Relaxed structures: HfSnPt2Se8

Biaxial strain was applied to HfSnPt2Se8 in the (001) plane. Positive strain is tensile. Indices refer to the conventional cell of the ordered crystal (P2/m). The atoms and the rest of the lattice relaxed, so that the only stress is the imposed one.

HfSnPt2Se8 (P2/m), relaxed in rev-vdW-DF2 (VASP):
{"group": "P2/m", "cell": {"a": 6.42, "b": 3.789, "c": 11.6, "beta": 90.13}, "sites": [["Hf", "1h", 0.5, 0.5, 0.5], ["Pt", "1a", 0, 0, 0], ["Pt", "1c", 0, 0, 0.5], ["Se", "2m", 0.3131, 0, 0.8661], ["Se", "2m", 0.3246, 0, 0.3668], ["Se", "2n", 0.1464, 0.5, 0.1205], ["Se", "2n", 0.1471, 0.5, 0.6249], ["Sn", "1e", 0.5, 0.5, 0]]}

HfSnPt2Se8 (P2/m), -1.5% biaxial strain in the (001) plane, relaxed in r2SCAN+rVV10 (VASP):
{"group": "P2/m", "cell": {"a": 6.294, "b": 3.706, "c": 12.091, "beta": 90.04}, "sites": [["Hf", "1h", 0.5, 0.5, 0.5], ["Pt", "1a", 0, 0, 0], ["Pt", "1c", 0, 0, 0.5], ["Se", "2m", 0.3154, 0, 0.8716], ["Se", "2m", 0.3244, 0, 0.371], ["Se", "2n", 0.1463, 0.5, 0.6213], ["Se", "2n", 0.1479, 0.5, 0.117], ["Sn", "1e", 0.5, 0.5, 0]]}

HfSnPt2Se8 (P2/m), -1.5% biaxial strain in the (001) plane, relaxed in rev-vdW-DF2 (VASP):
{"group": "P2/m", "cell": {"a": 6.322, "b": 3.731, "c": 11.827, "beta": 90.12}, "sites": [["Hf", "1h", 0.5, 0.5, 0.5], ["Pt", "1a", 0, 0, 0], ["Pt", "1c", 0, 0, 0.5], ["Se", "2m", 0.3142, 0, 0.8667], ["Se", "2m", 0.3254, 0, 0.3669], ["Se", "2n", 0.1469, 0.5, 0.6252], ["Se", "2n", 0.147, 0.5, 0.1204], ["Sn", "1e", 0.5, 0.5, 0]]}

HfSnPt2Se8 (P2/m), -0.75% biaxial strain in the (001) plane, relaxed in r2SCAN+rVV10 (VASP):
{"group": "P2/m", "cell": {"a": 6.342, "b": 3.734, "c": 11.991, "beta": 90.04}, "sites": [["Hf", "1h", 0.5, 0.5, 0.5], ["Pt", "1a", 0, 0, 0], ["Pt", "1c", 0, 0, 0.5], ["Se", "2m", 0.3149, 0, 0.8714], ["Se", "2m", 0.324, 0, 0.3711], ["Se", "2n", 0.1463, 0.5, 0.621], ["Se", "2n", 0.1475, 0.5, 0.1169], ["Sn", "1e", 0.5, 0.5, 0]]}

HfSnPt2Se8 (P2/m), -0.75% biaxial strain in the (001) plane, relaxed in rev-vdW-DF2 (VASP):
{"group": "P2/m", "cell": {"a": 6.37, "b": 3.76, "c": 11.714, "beta": 90.12}, "sites": [["Hf", "1h", 0.5, 0.5, 0.5], ["Pt", "1a", 0, 0, 0], ["Pt", "1c", 0, 0, 0.5], ["Se", "2m", 0.3137, 0, 0.8664], ["Se", "2m", 0.325, 0, 0.3668], ["Se", "2n", 0.1467, 0.5, 0.1204], ["Se", "2n", 0.1469, 0.5, 0.625], ["Sn", "1e", 0.5, 0.5, 0]]}

HfSnPt2Se8 (P2/m), +0.75% biaxial strain in the (001) plane, relaxed in r2SCAN+rVV10 (VASP):
{"group": "P2/m", "cell": {"a": 6.438, "b": 3.791, "c": 11.782, "beta": 90.05}, "sites": [["Hf", "1h", 0.5, 0.5, 0.5], ["Pt", "1a", 0, 0, 0], ["Pt", "1c", 0, 0, 0.5], ["Se", "2m", 0.3139, 0, 0.8711], ["Se", "2m", 0.3231, 0, 0.3712], ["Se", "2n", 0.1465, 0.5, 0.6206], ["Se", "2n", 0.1469, 0.5, 0.1168], ["Sn", "1e", 0.5, 0.5, 0]]}

HfSnPt2Se8 (P2/m), +0.75% biaxial strain in the (001) plane, relaxed in rev-vdW-DF2 (VASP):
{"group": "P2/m", "cell": {"a": 6.466, "b": 3.817, "c": 11.483, "beta": 90.16}, "sites": [["Hf", "1h", 0.5, 0.5, 0.5], ["Pt", "1a", 0, 0, 0], ["Pt", "1c", 0, 0, 0.5], ["Se", "2m", 0.3126, 0, 0.8657], ["Se", "2m", 0.3242, 0, 0.3666], ["Se", "2n", 0.1461, 0.5, 0.1206], ["Se", "2n", 0.1474, 0.5, 0.6248], ["Sn", "1e", 0.5, 0.5, 0]]}

HfSnPt2Se8 (P2/m), +1.5% biaxial strain in the (001) plane, relaxed in r2SCAN+rVV10 (VASP):
{"group": "P2/m", "cell": {"a": 6.486, "b": 3.819, "c": 11.674, "beta": 90.06}, "sites": [["Hf", "1h", 0.5, 0.5, 0.5], ["Pt", "1a", 0, 0, 0], ["Pt", "1c", 0, 0, 0.5], ["Se", "2m", 0.3134, 0, 0.8709], ["Se", "2m", 0.3227, 0, 0.3712], ["Se", "2n", 0.1466, 0.5, 0.1169], ["Se", "2n", 0.1466, 0.5, 0.6204], ["Sn", "1e", 0.5, 0.5, 0]]}

HfSnPt2Se8 (P2/m), +1.5% biaxial strain in the (001) plane, relaxed in rev-vdW-DF2 (VASP):
{"group": "P2/m", "cell": {"a": 6.514, "b": 3.845, "c": 11.327, "beta": 90.19}, "sites": [["Hf", "1h", 0.5, 0.5, 0.5], ["Pt", "1a", 0, 0, 0], ["Pt", "1c", 0, 0, 0.5], ["Se", "2m", 0.312, 0, 0.8648], ["Se", "2m", 0.3238, 0, 0.3661], ["Se", "2n", 0.1459, 0.5, 0.1212], ["Se", "2n", 0.1479, 0.5, 0.625], ["Sn", "1e", 0.5, 0.5, 0]]}

HfSnPt2Se8 (P2/m), +1.5% biaxial strain in the (001) plane, other dimensions held, relaxed in r2SCAN+rVV10 (VASP):
{"group": "P2/m", "cell": {"a": 6.486, "b": 3.819, "c": 11.892, "beta": 90.05}, "sites": [["Hf", "1h", 0.5, 0.5, 0.5], ["Pt", "1a", 0, 0, 0], ["Pt", "1c", 0, 0, 0.5], ["Se", "2m", 0.3134, 0, 0.8732], ["Se", "2m", 0.3226, 0, 0.3734], ["Se", "2n", 0.1463, 0.5, 0.6184], ["Se", "2n", 0.1463, 0.5, 0.1151], ["Sn", "1e", 0.5, 0.5, 0]]}

HfSnPt2Se8 (P2/m), +1.5% biaxial strain in the (001) plane, other dimensions held, relaxed in rev-vdW-DF2 (VASP):
{"group": "P2/m", "cell": {"a": 6.515, "b": 3.845, "c": 11.607, "beta": 90.14}, "sites": [["Hf", "1h", 0.5, 0.5, 0.5], ["Pt", "1a", 0, 0, 0], ["Pt", "1c", 0, 0, 0.5], ["Se", "2m", 0.312, 0, 0.868], ["Se", "2m", 0.3235, 0, 0.3691], ["Se", "2n", 0.1454, 0.5, 0.1187], ["Se", "2n", 0.1471, 0.5, 0.6224], ["Sn", "1e", 0.5, 0.5, 0]]}
